Relaxed structures from a DFT study of interstitial K in C (Fd-3m)

They can include metastable forms and reference structures, such as a clean host or a free molecule. Learned potentials proposed many of the starting structures, and made any amorphous part.

A periodic cell (C280K, net moment 1 μB), relaxed in r2SCAN:
281
Lattice="0 -7.1195 10.6792 -7.1195 -10.6792 0 10.6792 0 -7.1195" pbc="T T T"
C 4 -10.248 -6.669
C 9.338 -1.329 -6.699
C 8.381 -3.891 -5.986
C 3.107 -9.356 -5.785
C 4.889 -7.575 -5.784
C 6.662 -5.791 -5.832
C 8.45 -0.446 -5.796
C 7.554 -4.826 -5.094
C 9.276 -3.117 -5.026
C 2.218 -10.248 -4.897
C 3.992 -8.474 -4.895
C 5.78 -6.689 -4.899
C 5.801 -3.125 -4.893
C 7.565 -1.334 -4.909
C 3.097 -11.15 -3.998
C 1.331 -9.357 -4.009
C 4.846 -9.398 -4
C 3.11 -7.577 -4.01
C 6.598 -7.643 -3.999
C 4.897 -5.801 -4.012
C 6.723 -4.033 -4.005
C 4.906 -2.235 -4.004
C 8.463 -2.23 -4.031
C 6.676 -0.453 -4.01
C 2.233 -12.025 -3.103
C 3.976 -10.269 -3.11
C 0.443 -10.248 -3.12
C 2.22 -8.469 -3.122
C 5.711 -8.532 -3.123
C 0.45 -6.682 -3.129
C 4.001 -6.692 -3.121
K 8.534 -5.694 -3.06
C 2.234 -4.898 -3.129
C 5.794 -4.934 -3.113
C 4.015 -3.124 -3.117
C 7.614 -3.094 -3.113
C 5.792 -1.344 -3.115
C 7.212 -7.028 -2.866
C -2.22 -11.135 -2.224
C 1.329 -11.134 -2.219
C 4.882 -11.133 -2.204
C -0.443 -9.362 -2.236
C 3.096 -9.364 -2.221
C 1.339 -7.577 -2.242
C 4.852 -7.6 -2.215
C 6.563 -5.876 -2.156
C -0.436 -5.791 -2.248
C 3.125 -5.793 -2.242
C 1.346 -4.005 -2.249
C 4.907 -4.018 -2.228
C 8.608 -3.793 -2.171
C 3.121 -2.231 -2.228
C 6.686 -2.227 -2.219
C 3.139 -12.831 -2.112
C 0.447 -8.477 -1.358
C -1.324 -6.688 -1.361
C 2.243 -6.684 -1.365
C 0.464 -4.897 -1.377
C 0.442 -12.009 -1.315
C 4.015 -11.973 -1.278
C 5.771 -10.252 -1.323
C -1.336 -10.246 -1.336
C 2.215 -10.242 -1.325
C -3.104 -8.465 -1.329
C 3.981 -8.475 -1.33
C 7.537 -8.519 -1.272
C 5.714 -6.702 -1.273
C 4.006 -4.904 -1.337
C 7.572 -4.882 -1.286
C 2.229 -3.119 -1.346
C 5.792 -3.122 -1.334
C 4.007 -1.344 -1.333
C 2.247 -13.679 -1.213
C -0.431 -7.595 -0.489
C -2.223 -5.792 -0.491
C 1.37 -5.797 -0.502
C -0.43 -3.994 -0.515
C 3.117 -4.009 -0.456
C 1.336 -2.23 -0.457
C 3.142 -14.653 -0.377
C 1.328 -12.857 -0.375
C 4.909 -12.889 -0.406
C -4.005 -11.136 -0.438
C -0.452 -11.123 -0.435
C 3.11 -11.101 -0.409
C -2.223 -9.361 -0.449
C 1.328 -9.352 -0.443
C 4.881 -9.35 -0.436
C -4.003 -7.574 -0.448
C 3.106 -7.573 -0.444
C 6.649 -7.581 -0.412
C 4.859 -5.794 -0.411
C 8.461 -5.768 -0.416
C 6.677 -3.996 -0.43
C 4.893 -2.231 -0.441
C 0.509 -6.723 0.338
C -1.316 -4.881 0.313
C -3.12 -10.247 0.449
C -4.896 -8.465 0.45
C -1.336 -8.476 0.423
C 2.223 -8.464 0.449
C -3.116 -6.684 0.415
C 2.231 -4.902 0.422
C 0.444 -3.119 0.413
C 3.997 -3.122 0.449
C 2.218 -1.35 0.448
C 0.439 -13.78 0.475
C 4.02 -13.777 0.492
C -1.342 -12.017 0.454
C 2.218 -11.983 0.491
C 5.787 -12.01 0.465
C 0.438 -10.23 0.458
C 3.994 -10.224 0.464
C 5.767 -8.46 0.461
C 3.983 -6.678 0.463
C 7.556 -6.669 0.454
C 5.774 -4.896 0.458
C 9.354 -4.88 0.475
C -0.33 -5.859 1.135
C -4.023 -12.916 1.345
C -5.796 -11.152 1.343
C -2.236 -11.132 1.342
C 4.883 -11.117 1.342
C -4.014 -9.361 1.338
C -0.456 -9.34 1.342
C 3.11 -9.338 1.35
C 6.662 -9.344 1.335
C -2.228 -7.583 1.29
C 1.342 -7.571 1.322
C 4.88 -7.565 1.348
C 8.45 -7.551 1.327
C 3.105 -5.785 1.338
C 6.667 -5.781 1.343
C 1.326 -4.016 1.302
C 4.887 -4.004 1.344
C -0.456 -2.237 1.301
C 1.332 -14.675 1.356
C -0.455 -12.899 1.354
C 3.112 -12.889 1.365
C 1.328 -11.105 1.364
C 10.24 -5.78 1.352
C -1.265 -6.688 2.029
C 0.446 -4.961 2.096
C 4.009 -15.576 2.243
C -1.344 -13.792 2.236
C 2.222 -13.788 2.243
C -6.702 -12.054 2.235
C -3.13 -12.026 2.233
C 0.438 -12.006 2.242
C 3.997 -12.006 2.239
C -4.915 -10.262 2.231
C -1.347 -10.236 2.232
C 2.216 -10.218 2.245
C 5.763 -10.23 2.214
C -3.128 -8.468 2.225
C 0.432 -8.436 2.234
C 3.994 -8.448 2.237
C 7.557 -8.433 2.2
C 2.222 -6.668 2.223
C 5.774 -6.67 2.23
C 9.343 -6.67 2.226
C 3.995 -4.894 2.231
C 7.559 -4.891 2.233
C 2.192 -3.139 2.236
C -1.838 -5.4 2.282
C -0.823 -4.382 2.701
C 1.33 -16.462 3.116
C -0.451 -14.682 3.122
C 3.112 -14.686 3.125
C -5.85 -12.971 3.146
C -2.233 -12.905 3.124
C 1.33 -12.899 3.128
C 4.885 -12.904 3.114
C -4.028 -11.148 3.123
C -0.454 -11.118 3.125
C 3.11 -11.116 3.129
C 6.647 -11.114 3.075
C -2.244 -9.35 3.116
C 1.325 -9.326 3.128
C 4.885 -9.34 3.119
C 8.443 -9.309 3.06
C 3.107 -7.556 3.122
C 6.667 -7.557 3.11
C -0.474 -7.515 3.12
C 1.332 -5.768 3.095
C 4.887 -5.781 3.12
C 3.105 -4.004 3.124
C 7.517 -10.17 3.897
C -1.34 -15.574 4.009
C 2.22 -15.579 4.007
C -3.119 -13.793 4.013
C 0.441 -13.794 4.01
C 4 -13.799 4.008
C -4.925 -12.045 4.025
C -1.341 -12.013 4.012
C 2.221 -12.01 4.013
C 5.768 -12.016 3.983
C -3.136 -10.252 4.014
C 0.435 -10.223 4.012
C 4.003 -10.229 4.014
C -1.375 -8.446 4.012
C 2.22 -8.441 4.014
C 5.772 -8.444 4.003
C 3.998 -6.668 4.011
C 7.56 -6.673 4.001
C 0.467 -6.619 4.011
C 2.225 -4.873 4.021
C -0.689 -4.248 4.143
C 0.418 -3.142 4.236
C -0.448 -16.466 4.894
C -2.226 -14.684 4.899
C 1.332 -14.688 4.895
C -3.999 -12.902 4.914
C -0.447 -12.904 4.897
C 3.114 -12.907 4.897
C -2.23 -11.125 4.901
C 1.332 -11.118 4.898
C 4.898 -11.13 4.896
C -4.038 -9.386 4.911
C -0.457 -9.33 4.897
C 3.114 -9.339 4.9
C 6.665 -9.332 4.874
C 4.889 -7.56 4.896
C 1.336 -7.545 4.902
C 3.114 -5.779 4.904
C -0.236 -5.626 4.949
C -2.317 -7.671 4.964
C 1.413 -3.973 5.008
C -3.109 -15.573 5.795
C 0.443 -15.581 5.782
C -4.845 -13.775 5.84
C -1.334 -13.796 5.785
C 2.224 -13.8 5.781
C -3.112 -12.012 5.792
C 0.445 -12.014 5.783
C 4.008 -12.021 5.783
C -1.341 -10.233 5.79
C 2.227 -10.23 5.784
C 4.01 -8.458 5.788
C 0.441 -8.439 5.782
C -1.324 -6.657 5.831
C 2.237 -6.67 5.804
C 5.784 -6.679 5.784
C 0.561 -4.866 5.906
C -2.221 -16.47 6.676
C -3.976 -14.681 6.708
C -0.444 -14.691 6.669
C -2.22 -12.906 6.676
C 1.339 -12.908 6.666
C -4.009 -11.131 6.686
C -0.443 -11.123 6.668
C 3.122 -11.127 6.668
C -2.234 -9.373 6.707
C 1.337 -9.338 6.669
C -0.436 -7.55 6.682
C 3.124 -7.569 6.681
C 1.384 -5.785 6.742
C -3.107 -17.361 7.571
C -4.861 -15.576 7.608
C -1.331 -15.584 7.56
C -3.099 -13.797 7.577
C -1.331 -12.016 7.555
C -3.12 -10.249 7.578
C 0.449 -10.229 7.551
C 2.23 -8.457 7.565
C -1.338 -8.449 7.563
C 0.46 -6.673 7.59
C -2.228 -11.13 8.445
C -0.442 -9.335 8.437
C -3.987 -16.471 8.476
C -5.772 -14.683 8.483
C -2.214 -14.694 8.452
C -4.003 -12.906 8.459
C 1.342 -7.569 8.464
C -3.12 -12.016 9.326
C -1.334 -10.22 9.307
C 0.448 -8.456 9.34
C -4.889 -17.362 9.356
C -4.891 -13.796 9.355
C -5.783 -16.474 10.246
C -0.447 -7.564 10.227

A periodic cell (C128K, charge +1), relaxed in HSE06:
129
Lattice="7.1195 -7.1195 0 7.1195 0 7.1195 0 -7.1195 7.1195" pbc="T T T"
C 7.159 -7.048 0.741
C 4.892 -3.996 1.323
C 3.093 -2.198 1.323
C 6.556 -5.833 1.413
C 1.256 -0.533 1.413
C 3.997 -4.886 2.197
C 2.2 -3.091 2.197
C 7.523 -8.495 2.276
C 5.713 -6.684 2.276
C 4.876 -5.782 3.106
C 8.447 -5.762 3.148
C 3.11 -3.98 3.051
C 6.663 -3.984 3.124
C 1.306 -2.214 3.106
C 4.878 -2.212 3.104
C 3.105 -0.427 3.125
C 6.642 -7.567 3.152
C 7.508 -10.177 3.936
C 4.03 -6.7 3.935
C 2.222 -4.864 3.882
C 5.76 -8.447 4.039
C 9.317 -8.44 3.996
C 7.543 -6.664 4.021
C 5.768 -4.889 3.995
C 3.983 -3.104 3.975
C 3.201 -5.836 4.717
C 1.252 -3.887 4.717
C 6.655 -9.328 4.9
C 4.88 -7.553 4.901
C 8.437 -7.553 4.9
C 6.656 -5.772 4.9
C 10.218 -5.779 4.921
C 4.867 -4.004 4.867
C 8.43 -3.991 4.921
C 3.085 -2.223 4.867
C 6.627 -2.223 4.917
C 4.866 -0.461 4.917
C 7.538 -11.929 5.602
C 2.278 -6.669 5.6
C 9.26 -10.22 5.667
C 3.986 -4.948 5.667
C 5.781 -10.226 5.805
C 11.071 -8.488 5.802
C 3.98 -8.425 5.806
C 7.548 -8.44 5.787
C 5.767 -6.658 5.787
C 9.321 -6.671 5.798
C 1.722 -5.366 5.824
C 7.536 -4.886 5.798
C 5.718 -3.137 5.803
C 2.72 -4.37 6.27
C 6.704 -11.132 6.68
C 4.882 -9.326 6.687
C 8.448 -9.337 6.658
C 6.658 -7.551 6.677
C 10.208 -7.571 6.685
C 3.076 -7.504 6.681
C 4.872 -5.761 6.659
C 8.431 -5.777 6.681
C 11.995 -5.789 6.683
C 6.637 -4.001 6.685
C 10.216 -3.993 6.684
C 4.762 -2.327 6.709
C 8.42 -2.214 6.683
C 6.564 -0.525 6.685
K 8.474 -12.854 7.565
C 5.776 -12.031 7.566
C 3.989 -10.218 7.564
C 7.586 -10.203 7.571
C 9.332 -8.454 7.579
C 12.783 -8.544 7.583
C 2.174 -8.432 7.566
C 5.77 -8.437 7.57
C 7.54 -6.666 7.569
C 11.096 -6.68 7.569
C 4.004 -6.62 7.572
C 5.752 -4.875 7.579
C 9.321 -4.886 7.564
C 7.527 -3.111 7.569
C 9.932 -11.392 7.716
C 11.026 -10.3 7.806
C 10.215 -5.78 8.444
C 8.429 -3.994 8.444
C 8.553 -10.94 8.513
C 6.666 -9.329 8.457
C 8.432 -7.561 8.454
C 11.958 -7.58 8.477
C 4.88 -7.543 8.457
C 6.647 -5.776 8.455
C 3.268 -5.659 8.516
C 6.629 -2.251 8.477
C 10.215 -9.29 8.563
C 4.919 -3.994 8.562
C 5.775 -10.224 9.338
C 3.984 -8.433 9.338
C 9.324 -6.672 9.33
C 7.535 -4.883 9.33
C 9.34 -13.763 9.389
C 7.566 -11.988 9.388
C 12.893 -10.23 9.386
C 7.543 -8.441 9.358
C 11.096 -8.433 9.386
C 5.766 -6.664 9.359
C 11.192 -11.998 9.465
C 9.329 -10.134 9.465
C 6.651 -7.558 10.235
C 10.215 -7.56 10.233
C 8.433 -5.776 10.194
C 6.649 -3.994 10.233
C 10.233 -11.096 10.307
C 8.42 -9.305 10.296
C 11.998 -9.331 10.272
C 4.904 -5.788 10.296
C 12.889 -12.011 11.146
C 5.756 -8.451 11.132
C 9.315 -8.437 11.146
C 7.54 -6.667 11.105
C 11.108 -13.796 11.158
C 9.33 -11.997 11.163
C 7.53 -10.219 11.158
C 11.114 -10.212 11.177
C 12.008 -11.117 12.046
C 10.211 -9.32 12.047
C 8.426 -7.555 11.993
C 6.653 -5.782 11.993
C 12.873 -13.801 12.918
C 11.107 -12.008 12.924
C 9.318 -10.219 12.924
C 7.526 -8.453 12.918

A periodic cell (C128K, net moment 1 μB), relaxed in HSE06:
129
Lattice="7.1195 -7.1195 0 7.1195 0 7.1195 0 -7.1195 7.1195" pbc="T T T"
C 7.187 -7.017 0.665
C 4.89 -4.001 1.321
C 3.088 -2.199 1.321
C 6.56 -5.86 1.387
C 1.231 -0.527 1.387
C 3.995 -4.889 2.198
C 2.197 -3.092 2.198
C 7.524 -8.484 2.261
C 5.721 -6.685 2.263
C 6.644 -7.564 3.141
C 4.876 -5.787 3.103
C 8.447 -5.763 3.144
C 3.106 -3.984 3.053
C 6.662 -3.989 3.119
C 1.301 -2.214 3.102
C 4.874 -2.214 3.102
C 3.1 -0.428 3.119
C 7.509 -10.18 3.94
C 4.027 -6.698 3.939
C 2.218 -4.868 3.889
C 5.763 -8.444 4.036
C 9.314 -8.443 3.993
C 7.543 -6.664 4.016
C 5.765 -4.892 3.992
C 3.98 -3.107 3.974
C 3.193 -5.839 4.724
C 1.248 -3.895 4.724
C 6.655 -9.329 4.9
C 4.88 -7.553 4.901
C 8.435 -7.554 4.896
C 6.656 -5.773 4.897
C 10.217 -5.779 4.918
C 4.863 -4.008 4.866
C 8.429 -3.991 4.919
C 3.08 -2.227 4.866
C 6.624 -2.229 4.915
C 4.859 -0.465 4.914
C 7.536 -11.94 5.614
C 2.268 -6.672 5.615
C 9.257 -10.226 5.669
C 3.981 -4.95 5.668
C 5.784 -10.227 5.809
C 11.067 -8.494 5.801
C 3.98 -8.423 5.81
C 7.549 -8.44 5.786
C 5.768 -6.658 5.786
C 9.32 -6.672 5.795
C 7.535 -4.887 5.796
C 5.713 -3.141 5.802
C 1.708 -5.382 5.86
C 2.718 -4.373 6.276
C 6.705 -11.137 6.686
C 4.882 -9.327 6.688
C 8.448 -9.337 6.657
C 6.657 -7.552 6.677
C 10.207 -7.572 6.683
C 3.073 -7.504 6.687
C 4.872 -5.76 6.658
C 8.431 -5.779 6.68
C 11.994 -5.793 6.681
C 6.637 -4.002 6.684
C 10.214 -3.994 6.684
C 4.758 -2.333 6.713
C 8.416 -2.214 6.68
C 6.554 -0.535 6.689
K 8.517 -12.806 7.623
C 5.776 -12.037 7.566
C 3.987 -10.22 7.565
C 7.592 -10.202 7.574
C 9.334 -8.454 7.579
C 12.778 -8.549 7.569
C 2.169 -8.431 7.566
C 5.77 -8.438 7.573
C 7.54 -6.667 7.569
C 11.096 -6.683 7.569
C 4.006 -6.614 7.574
C 5.754 -4.873 7.579
C 9.32 -4.887 7.564
C 7.524 -3.111 7.568
C 9.954 -11.371 7.721
C 11.042 -10.284 7.799
C 10.214 -5.782 8.444
C 8.426 -3.995 8.443
C 8.577 -10.917 8.516
C 6.668 -9.331 8.459
C 8.433 -7.561 8.456
C 11.961 -7.583 8.474
C 4.878 -7.541 8.459
C 6.648 -5.776 8.456
C 3.289 -5.636 8.518
C 6.626 -2.248 8.472
C 10.224 -9.282 8.564
C 4.927 -3.986 8.563
C 5.772 -10.227 9.336
C 3.98 -8.434 9.336
C 9.323 -6.672 9.333
C 7.535 -4.884 9.333
C 9.336 -13.769 9.384
C 7.559 -11.992 9.385
C 12.899 -10.227 9.386
C 7.543 -8.441 9.361
C 11.099 -8.428 9.387
C 5.766 -6.664 9.361
C 11.202 -11.99 9.469
C 9.338 -10.123 9.469
C 6.651 -7.558 10.238
C 10.216 -7.559 10.236
C 8.431 -5.778 10.198
C 6.65 -3.993 10.236
C 10.238 -11.091 10.309
C 8.422 -9.302 10.3
C 12 -9.329 10.273
C 4.907 -5.786 10.298
C 5.753 -8.455 11.131
C 7.538 -6.668 11.111
C 11.104 -13.798 11.154
C 9.33 -11.996 11.16
C 12.892 -12.014 11.151
C 7.528 -10.222 11.155
C 11.117 -10.209 11.18
C 9.313 -8.434 11.152
C 12.009 -11.118 12.049
C 10.211 -9.319 12.05
C 8.421 -7.557 12.002
C 6.651 -5.787 12.001
C 12.867 -13.813 12.916
C 11.107 -12.01 12.924
C 9.316 -10.219 12.924
C 7.513 -8.457 12.916

A periodic cell (C128K, charge -1, net moment 2 μB), relaxed in HSE06:
129
Lattice="7.1195 -7.1195 0 7.1195 0 7.1195 0 -7.1195 7.1195" pbc="T T T"
C 7.266 -6.953 0.627
C 4.89 -4.009 1.327
C 3.092 -2.215 1.323
C 6.537 -5.875 1.431
C 1.26 -0.507 1.368
C 3.99 -4.895 2.205
C 2.196 -3.102 2.199
C 7.533 -8.479 2.251
C 5.703 -6.707 2.271
C 6.643 -7.577 3.144
C 4.863 -5.795 3.118
C 3.1 -3.995 3.062
C 1.301 -2.217 3.096
C 4.876 -2.227 3.105
C 3.093 -0.451 3.126
C 8.413 -5.783 3.152
C 6.624 -4.019 3.152
C 7.502 -10.191 3.93
C 2.208 -4.88 3.899
C 5.763 -8.456 4.037
C 9.315 -8.45 3.994
C 4.013 -6.699 3.957
C 7.542 -6.683 4.031
C 5.733 -4.893 4.028
C 3.978 -3.115 3.98
C 3.175 -5.843 4.748
C 1.239 -3.912 4.714
C 6.654 -9.337 4.897
C 4.876 -7.564 4.906
C 8.431 -7.56 4.897
C 6.643 -5.784 4.91
C 10.211 -5.78 4.906
C 4.845 -4.014 4.889
C 8.424 -4 4.912
C 3.08 -2.227 4.858
C 6.629 -2.233 4.912
C 4.862 -0.462 4.909
C 7.547 -11.956 5.627
C 9.24 -10.219 5.621
C 2.264 -6.677 5.662
C 3.964 -4.951 5.681
C 5.786 -10.24 5.809
C 11.072 -8.482 5.796
C 3.982 -8.444 5.808
C 7.545 -8.433 5.774
C 5.754 -6.666 5.799
C 9.319 -6.669 5.789
C 7.529 -4.892 5.796
C 5.717 -3.136 5.805
C 1.704 -5.403 5.959
C 2.721 -4.347 6.247
C 8.441 -9.309 6.62
C 6.708 -11.144 6.688
C 4.887 -9.344 6.688
C 6.653 -7.56 6.679
C 10.212 -7.557 6.677
C 3.084 -7.535 6.692
C 4.849 -5.773 6.677
C 8.427 -5.781 6.678
C 11.998 -5.791 6.681
C 6.632 -4.007 6.684
C 10.214 -4.002 6.68
C 4.791 -2.29 6.71
C 8.419 -2.223 6.68
C 6.579 -0.515 6.691
C 5.777 -12.042 7.578
C 9.953 -11.065 7.581
C 3.989 -10.233 7.566
C 7.609 -10.177 7.552
C 5.782 -8.463 7.577
C 12.805 -8.519 7.573
C 2.179 -8.445 7.564
C 9.347 -8.429 7.57
C 4.001 -6.665 7.595
C 7.537 -6.671 7.568
C 11.101 -6.676 7.568
C 5.741 -4.881 7.578
C 9.318 -4.893 7.562
C 7.524 -3.116 7.567
K 8.441 -12.557 7.769
C 11.092 -10.206 7.779
C 8.789 -10.696 8.309
C 10.213 -5.783 8.445
C 8.424 -4.002 8.443
C 6.684 -9.35 8.462
C 4.895 -7.577 8.456
C 8.435 -7.561 8.452
C 11.97 -7.573 8.48
C 6.642 -5.783 8.453
C 4.91 -3.997 8.541
C 6.632 -2.244 8.469
C 10.277 -9.221 8.578
C 3.263 -5.821 8.574
C 5.774 -10.243 9.346
C 3.984 -8.454 9.341
C 9.322 -6.674 9.334
C 7.53 -4.891 9.33
C 9.347 -13.797 9.382
C 11.156 -12.023 9.424
C 12.891 -10.238 9.378
C 9.383 -10.088 9.448
C 7.548 -8.45 9.358
C 11.124 -8.397 9.402
C 5.766 -6.676 9.358
C 7.405 -12.101 9.49
C 6.655 -7.565 10.237
C 10.216 -7.554 10.247
C 8.428 -5.785 10.199
C 6.642 -3.999 10.228
C 10.225 -11.104 10.281
C 8.428 -9.313 10.285
C 12.002 -9.334 10.273
C 4.899 -5.786 10.285
C 11.101 -13.802 11.147
C 9.312 -12.002 11.142
C 12.89 -12.021 11.145
C 7.526 -10.237 11.147
C 5.755 -8.46 11.129
C 7.541 -6.675 11.116
C 11.113 -10.227 11.165
C 9.313 -8.441 11.154
C 12.009 -11.126 12.042
C 10.212 -9.335 12.043
C 8.426 -7.559 12.014
C 6.656 -5.791 12.002
C 12.872 -13.81 12.914
C 11.105 -12.015 12.917
C 9.314 -10.23 12.919
C 7.52 -8.46 12.918

A periodic cell (C128K, charge -2, net moment 1 μB), relaxed in HSE06:
129
Lattice="7.1195 -7.1195 0 7.1195 0 7.1195 0 -7.1195 7.1195" pbc="T T T"
C 7.292 -6.926 0.571
C 4.888 -4.012 1.327
C 3.09 -2.22 1.322
C 1.256 -0.501 1.346
C 6.545 -5.875 1.416
C 7.533 -8.475 2.239
C 3.988 -4.896 2.207
C 2.194 -3.106 2.2
C 5.709 -6.701 2.26
C 6.644 -7.576 3.136
C 4.863 -5.795 3.117
C 3.096 -3.998 3.066
C 1.297 -2.219 3.093
C 4.875 -2.234 3.106
C 3.088 -0.463 3.13
C 8.404 -5.79 3.157
C 6.616 -4.027 3.159
C 7.499 -10.196 3.929
C 2.203 -4.885 3.906
C 5.763 -8.456 4.034
C 9.313 -8.457 3.996
C 4.011 -6.695 3.961
C 7.54 -6.687 4.031
C 5.725 -4.894 4.035
C 3.975 -3.118 3.984
C 1.233 -3.922 4.718
C 3.17 -5.843 4.756
C 6.651 -9.338 4.894
C 4.875 -7.566 4.906
C 8.428 -7.562 4.896
C 6.639 -5.787 4.913
C 10.209 -5.78 4.903
C 4.839 -4.017 4.898
C 8.423 -4.003 4.909
C 3.075 -2.232 4.86
C 6.629 -2.238 4.91
C 4.858 -0.463 4.908
C 7.552 -11.969 5.649
C 9.231 -10.222 5.61
C 2.261 -6.672 5.671
C 3.958 -4.953 5.689
C 5.785 -10.243 5.807
C 11.07 -8.483 5.796
C 3.982 -8.448 5.808
C 7.54 -8.431 5.768
C 5.75 -6.668 5.803
C 9.317 -6.668 5.785
C 7.526 -4.893 5.796
C 5.714 -3.136 5.806
C 1.698 -5.415 6.013
C 2.719 -4.346 6.248
C 8.431 -9.299 6.608
C 6.707 -11.146 6.69
C 4.888 -9.349 6.687
C 6.651 -7.562 6.679
C 10.212 -7.551 6.674
C 3.086 -7.543 6.69
C 4.844 -5.777 6.682
C 8.425 -5.782 6.677
C 11.999 -5.79 6.681
C 6.63 -4.009 6.684
C 10.213 -4.005 6.679
C 4.796 -2.281 6.712
C 8.418 -2.226 6.678
C 6.572 -0.523 6.698
C 9.953 -10.946 7.532
C 7.604 -10.177 7.544
C 5.778 -12.041 7.58
C 3.987 -10.236 7.566
C 5.786 -8.473 7.579
C 12.807 -8.518 7.567
C 2.18 -8.45 7.56
C 9.349 -8.414 7.567
C 4.003 -6.679 7.603
C 7.535 -6.671 7.568
C 11.103 -6.674 7.567
C 5.737 -4.883 7.578
C 9.316 -4.894 7.563
C 7.522 -3.118 7.565
C 11.111 -10.18 7.777
K 8.502 -12.513 7.866
C 8.846 -10.603 8.241
C 10.213 -5.783 8.446
C 8.422 -4.004 8.443
C 6.687 -9.357 8.462
C 4.9 -7.59 8.455
C 8.434 -7.557 8.451
C 11.976 -7.569 8.479
C 6.639 -5.785 8.454
C 4.906 -3.999 8.535
C 6.63 -2.244 8.466
C 10.294 -9.197 8.583
C 3.279 -5.876 8.598
C 5.774 -10.249 9.348
C 3.984 -8.462 9.342
C 9.321 -6.673 9.337
C 7.528 -4.895 9.331
C 9.351 -13.819 9.388
C 11.146 -12.034 9.411
C 12.889 -10.242 9.377
C 9.393 -10.078 9.438
C 7.548 -8.451 9.357
C 11.134 -8.384 9.41
C 5.765 -6.681 9.359
C 7.385 -12.109 9.509
C 6.654 -7.568 10.239
C 8.426 -5.787 10.203
C 6.639 -4.002 10.229
C 10.219 -11.107 10.271
C 8.43 -9.314 10.28
C 12.004 -9.334 10.272
C 10.218 -7.55 10.252
C 4.898 -5.786 10.286
C 11.098 -13.805 11.145
C 9.309 -12.005 11.138
C 12.893 -12.026 11.15
C 7.525 -10.241 11.143
C 5.753 -8.463 11.13
C 7.54 -6.679 11.121
C 11.111 -10.231 11.16
C 9.312 -8.44 11.156
C 12.008 -11.128 12.039
C 10.212 -9.338 12.041
C 8.423 -7.558 12.022
C 6.659 -5.798 12.013
C 12.87 -13.819 12.916
C 11.105 -12.018 12.915
C 9.312 -10.233 12.917
C 7.513 -8.464 12.918

A periodic cell (C128K, charge -3), relaxed in HSE06:
129
Lattice="7.1195 -7.1195 0 7.1195 0 7.1195 0 -7.1195 7.1195" pbc="T T T"
C 6.663 -5.787 1.347
C 4.944 -4.035 1.258
C 1.323 -0.431 1.387
K 1.571 -2.786 1.922
C 4.083 -5.032 1.969
C 5.735 -6.648 2.241
C 2.93 -4.361 2.31
C 7.451 -8.324 2.351
C 4.842 -5.762 3.085
C 8.436 -5.774 3.142
C 6.647 -4.007 3.125
C 4.849 -2.251 3.123
C 3.105 -0.451 3.13
C 6.585 -7.484 3.155
C 8.128 -8.982 3.519
C 2.875 -3.853 3.521
C 5.734 -8.429 4.038
C 3.958 -6.649 4.011
C 7.526 -6.632 4.045
C 5.728 -4.875 4.004
C 7.508 -10.178 4.101
C 9.31 -8.391 4.089
C 3.948 -3.095 4.088
C 2.115 -4.889 4.191
C 6.619 -9.335 4.95
C 4.856 -7.543 4.912
C 6.641 -5.759 4.912
C 10.232 -5.789 4.901
C 4.856 -3.99 4.913
C 8.438 -4.01 4.911
C 3.091 -2.194 4.949
C 6.653 -2.234 4.904
C 4.885 -0.461 4.898
C 8.449 -7.513 4.951
C 3.071 -5.783 4.954
C 1.253 -4.002 5.007
C 7.523 -12.014 5.845
C 5.764 -10.226 5.802
C 9.311 -10.225 5.839
C 11.101 -8.466 5.799
C 3.987 -8.448 5.795
C 7.542 -8.434 5.83
C 2.21 -6.678 5.819
C 5.761 -6.662 5.808
C 9.333 -6.662 5.806
C 3.983 -4.892 5.818
C 7.537 -4.886 5.801
C 5.739 -3.132 5.775
C 12.036 -5.817 6.648
C 6.66 -11.129 6.692
C 4.905 -9.352 6.656
C 8.433 -9.338 6.714
C 6.663 -7.557 6.705
C 10.236 -7.602 6.66
C 3.099 -7.549 6.689
C 1.316 -5.791 6.713
C 4.883 -5.776 6.707
C 8.449 -5.807 6.667
C 3.096 -4.002 6.71
C 6.634 -3.985 6.662
C 10.242 -4.033 6.663
C 4.875 -2.231 6.683
C 8.418 -2.237 6.673
C 6.674 -0.456 6.689
C 7.399 -3.041 7.43
C 5.81 -12.025 7.538
C 4.044 -10.224 7.526
C 11.182 -6.799 7.492
C 9.433 -5.081 7.49
C 7.556 -13.806 7.596
C 9.329 -12.017 7.596
C 7.544 -10.236 7.592
C 11.115 -10.241 7.587
C 9.336 -8.466 7.584
C 12.886 -8.457 7.581
C 2.267 -8.437 7.558
C 5.776 -8.449 7.581
C 3.999 -6.666 7.593
C 7.565 -6.677 7.581
C 5.787 -4.887 7.581
C 3.343 -9.213 8.296
C 10.348 -5.995 8.31
C 6.614 -2.213 8.426
C 8.438 -11.126 8.48
C 6.653 -9.35 8.476
C 10.227 -9.355 8.475
C 8.452 -7.585 8.477
C 12.019 -7.594 8.453
C 4.919 -7.535 8.486
C 3.108 -5.782 8.484
C 6.709 -5.773 8.473
C 4.896 -4.007 8.476
C 8.929 -4.646 8.719
C 5.753 -10.259 9.347
C 4.022 -8.45 9.332
C 9.333 -13.789 9.375
C 7.545 -12.015 9.364
C 11.123 -12.014 9.364
C 9.332 -10.241 9.366
C 12.908 -10.236 9.35
C 7.55 -8.467 9.363
C 11.124 -8.475 9.361
C 5.808 -6.655 9.356
C 9.377 -6.747 9.361
C 7.638 -4.971 9.386
C 4.907 -5.78 10.247
C 6.723 -3.988 10.237
C 10.228 -11.128 10.254
C 8.44 -9.355 10.255
C 12.01 -9.349 10.253
C 6.665 -7.577 10.255
C 10.232 -7.598 10.256
C 8.45 -5.854 10.336
C 11.122 -13.8 11.128
C 9.331 -12.014 11.141
C 12.927 -12.009 11.125
C 7.542 -10.243 11.138
C 11.118 -10.239 11.14
C 5.761 -8.478 11.126
C 9.333 -8.473 11.15
C 7.557 -6.712 11.169
C 12.025 -11.126 12.017
C 10.222 -9.357 12.035
C 8.444 -7.579 12.043
C 6.673 -5.794 12.034
C 12.909 -13.811 12.896
C 11.135 -12.025 12.89
C 9.326 -10.253 12.923
C 7.564 -8.459 12.911
